Relaxed structures: KLi2As

In KLi2As, every As atom was replaced by P, Sb or Bi. Each began in the structure of KLi2As, and the atoms and the lattice relaxed within its symmetry.

KLi2As (Pmmn), relaxed in PBEsol (VASP):
{"group": "Pmmn", "origin": 2, "cell": {"a": 4.43, "b": 6.583, "c": 6.263}, "sites": [["As", "2b", 0.25, 0.75, 0.3333], ["K", "2a", 0.25, 0.25, 0.0984], ["Li", "4e", 0.25, 0.0523, 0.5985]]}

KLi2As (Pmmn), relaxed in LDA (GPAW):
{"group": "Pmmn", "origin": 2, "cell": {"a": 4.369, "b": 6.506, "c": 6.093}, "sites": [["As", "2b", 0.25, 0.75, 0.3316], ["K", "2a", 0.25, 0.25, 0.1005], ["Li", "4e", 0.25, 0.0525, 0.6001]]}

KLi2As (Pmmn), relaxed in HSE06 (VASP):
{"group": "Pmmn", "origin": 2, "cell": {"a": 4.436, "b": 6.631, "c": 6.302}, "sites": [["As", "2b", 0.25, 0.75, 0.3382], ["K", "2a", 0.25, 0.25, 0.0989], ["Li", "4e", 0.25, 0.0537, 0.5963]]}

KLi2As (Pmmn), relaxed in PBEsol+D3 (SIESTA):
{"group": "Pmmn", "origin": 2, "cell": {"a": 4.412, "b": 6.526, "c": 6.118}, "sites": [["As", "2b", 0.25, 0.75, 0.3282], ["K", "2a", 0.25, 0.25, 0.1047], ["Li", "4e", 0.25, 0.0492, 0.6051]]}

KLi2P (Pmmn), relaxed in r2SCAN (VASP):
{"group": "Pmmn", "origin": 2, "cell": {"a": 4.306, "b": 6.531, "c": 6.129}, "sites": [["K", "2a", 0.25, 0.25, 0.0966], ["Li", "4e", 0.25, 0.0552, 0.5937], ["P", "2b", 0.25, 0.75, 0.3457]]}

KLi2P (Pmmn), relaxed in HSE06 (VASP):
{"group": "Pmmn", "origin": 2, "cell": {"a": 4.302, "b": 6.526, "c": 6.134}, "sites": [["K", "2a", 0.25, 0.25, 0.0979], ["Li", "4e", 0.25, 0.0564, 0.5945], ["P", "2b", 0.25, 0.75, 0.3464]]}

KLi2P (Pmmn), relaxed in PBEsol+D3 (SIESTA):
{"group": "Pmmn", "origin": 2, "cell": {"a": 4.288, "b": 6.386, "c": 6.014}, "sites": [["K", "2a", 0.25, 0.25, 0.1017], ["Li", "4e", 0.25, 0.0506, 0.6029], ["P", "2b", 0.25, 0.75, 0.3344]]}

KLi2Sb (Pmmn), relaxed in PBEsol (VASP):
{"group": "Pmmn", "origin": 2, "cell": {"a": 4.743, "b": 7.012, "c": 6.455}, "sites": [["K", "2a", 0.25, 0.25, 0.1093], ["Li", "4e", 0.25, 0.0511, 0.6039], ["Sb", "2b", 0.25, 0.75, 0.3225]]}

KLi2Sb (Pmmn), relaxed in r2SCAN (VASP):
{"group": "Pmmn", "origin": 2, "cell": {"a": 4.773, "b": 7.103, "c": 6.485}, "sites": [["K", "2a", 0.25, 0.25, 0.1106], ["Li", "4e", 0.25, 0.0527, 0.604], ["Sb", "2b", 0.25, 0.75, 0.3271]]}

KLi2Sb (Pmmn), relaxed in HSE06 (VASP):
{"group": "Pmmn", "origin": 2, "cell": {"a": 4.757, "b": 7.079, "c": 6.528}, "sites": [["K", "2a", 0.25, 0.25, 0.1087], ["Li", "4e", 0.25, 0.0529, 0.6017], ["Sb", "2b", 0.25, 0.75, 0.3274]]}

KLi2Sb (Pmmn), relaxed in PBEsol+D3 (SIESTA):
{"group": "Pmmn", "origin": 2, "cell": {"a": 4.731, "b": 6.903, "c": 6.331}, "sites": [["K", "2a", 0.25, 0.25, 0.1147], ["Li", "4e", 0.25, 0.0467, 0.6106], ["Sb", "2b", 0.25, 0.75, 0.3135]]}

KLi2Bi (Pmmn), relaxed in PBEsol (VASP):
{"group": "Pmmn", "origin": 2, "cell": {"a": 4.843, "b": 7.104, "c": 6.567}, "sites": [["Bi", "2b", 0.25, 0.75, 0.3156], ["K", "2a", 0.25, 0.25, 0.1109], ["Li", "4e", 0.25, 0.0495, 0.6048]]}

KLi2Bi (Pmmn), relaxed in LDA (GPAW):
{"group": "Pmmn", "origin": 2, "cell": {"a": 4.771, "b": 7.007, "c": 6.376}, "sites": [["Bi", "2b", 0.25, 0.75, 0.3137], ["K", "2a", 0.25, 0.25, 0.1138], ["Li", "4e", 0.25, 0.0495, 0.6074]]}

KLi2Bi (Pmmn), relaxed in r2SCAN (VASP):
{"group": "Pmmn", "origin": 2, "cell": {"a": 4.865, "b": 7.195, "c": 6.589}, "sites": [["Bi", "2b", 0.25, 0.75, 0.3203], ["K", "2a", 0.25, 0.25, 0.1107], ["Li", "4e", 0.25, 0.0509, 0.6036]]}

KLi2Bi (Pmmn), relaxed in HSE06 (VASP):
{"group": "Pmmn", "origin": 2, "cell": {"a": 4.857, "b": 7.181, "c": 6.643}, "sites": [["Bi", "2b", 0.25, 0.75, 0.3202], ["K", "2a", 0.25, 0.25, 0.1096], ["Li", "4e", 0.25, 0.0511, 0.6019]]}

KLi2Bi (Pmmn), relaxed in PBEsol+D3 (SIESTA):
{"group": "Pmmn", "origin": 2, "cell": {"a": 4.836, "b": 7.003, "c": 6.424}, "sites": [["Bi", "2b", 0.25, 0.75, 0.3056], ["K", "2a", 0.25, 0.25, 0.1168], ["Li", "4e", 0.25, 0.0446, 0.6119]]}

KLi2Sb (Pmmn), held on the lattice of KLi2As, relaxed in PBEsol (VASP):
{"group": "Pmmn", "origin": 2, "cell": {"a": 4.43, "b": 6.583, "c": 6.263}, "sites": [["K", "2a", 0.25, 0.25, 0.116], ["Li", "4e", 0.25, 0.0415, 0.6124], ["Sb", "2b", 0.25, 0.75, 0.3071]]}

KLi2Sb (Pmmn), held on the lattice of KLi2As, relaxed in r2SCAN (VASP):
{"group": "Pmmn", "origin": 2, "cell": {"a": 4.432, "b": 6.669, "c": 6.271}, "sites": [["K", "2a", 0.25, 0.25, 0.1181], ["Li", "4e", 0.25, 0.0447, 0.6123], ["Sb", "2b", 0.25, 0.75, 0.3118]]}

KLi2Sb (Pmmn), held on the lattice of KLi2As, relaxed in HSE06 (VASP):
{"group": "Pmmn", "origin": 2, "cell": {"a": 4.433, "b": 6.667, "c": 6.281}, "sites": [["K", "2a", 0.25, 0.25, 0.1172], ["Li", "4e", 0.25, 0.0436, 0.6109], ["Sb", "2b", 0.25, 0.75, 0.3122]]}

KLi2Sb (Pmmn), held on the lattice of KLi2As, relaxed in PBEsol+D3 (SIESTA):
{"group": "Pmmn", "origin": 2, "cell": {"a": 4.412, "b": 6.526, "c": 6.118}, "sites": [["K", "2a", 0.25, 0.25, 0.1227], ["Li", "4e", 0.25, 0.0378, 0.6191], ["Sb", "2b", 0.25, 0.75, 0.3002]]}
